Relaxed structures: AgPbAs

Hydrostatic pressure was applied to AgPbAs. The atoms and the lattice relaxed at each pressure.

AgPbAs (P42/mmc), unstable to distortion according to a learned potential, relaxed in PBEsol:
{"group": "P4_2/mmc", "cell": {"a": 4.882, "c": 6.878}, "sites": [["Ag", "2b", 0.5, 0.5, 0], ["As", "2c", 0, 0.5, 0], ["Pb", "2e", 0, 0, 0.25]]}

AgPbAs (P42/mmc), at 1.5 GPa, relaxed in PBEsol:
{"group": "P4_2/mmc", "cell": {"a": 4.863, "c": 6.712}, "sites": [["Ag", "2b", 0.5, 0.5, 0], ["As", "2c", 0, 0.5, 0], ["Pb", "2e", 0, 0, 0.25]]}

AgPbAs (P42/mmc), at 3 GPa, relaxed in PBEsol:
{"group": "P4_2/mmc", "cell": {"a": 4.849, "c": 6.553}, "sites": [["Ag", "2b", 0.5, 0.5, 0], ["As", "2c", 0, 0.5, 0], ["Pb", "2e", 0, 0, 0.25]]}

AgPbAs (P42/mmc), at 6 GPa, relaxed in PBEsol:
{"group": "P4_2/mmc", "cell": {"a": 4.814, "c": 6.347}, "sites": [["Ag", "2b", 0.5, 0.5, 0], ["As", "2c", 0, 0.5, 0], ["Pb", "2e", 0, 0, 0.25]]}
